Monoclinic HfNbSe4 from first principles

The starting structure is that of HfS2 (P-3m1), with half of the Hf replaced by Nb and S replaced by Se in one ordered arrangement.

Method
Structure relaxed by PBE+D3(BJ) in the program VASP.

Computing times, on virtual CPUs of a shared server
Method | k-points | One run
PBE+D3(BJ) (VASP) | 7×11×7 | 2.5 min on 2 CPUs
One run is the wall time to compute the 6-atom cell from scratch, at fixed geometry with those k-points, plus any analysis of its bands, orbitals and charges, which differs between methods.

The density of states is a broadened average over interpolated bands, and can be 20% or more from the value at the Fermi level itself. The k-mesh alone can make changes of about 3% in the density of states, so its trend here is hardly resolved.

Structure
The crystal is monoclinic, P2/m (No. 10), with a = 6.060 Å, b = 3.554 Å, c = 6.180 Å, β = 90.1°. Its sites are Se 2n (0.729, 1/2, 0.172), 2m (0.270, 0, 0.338); Nb 1f (0, 1/2, 1/2); Hf 1a (0, 0, 0).

Properties
Property | PBE+D3(BJ)
Formation energy (eV/atom) | −1.048
Volume per atom (Å³) | 22.19
Density of states at E_F (states/eV per atom) | 0.42

It has no band gap in PBE+D3(BJ), and the states at the Fermi level are mainly Nb d and Se p.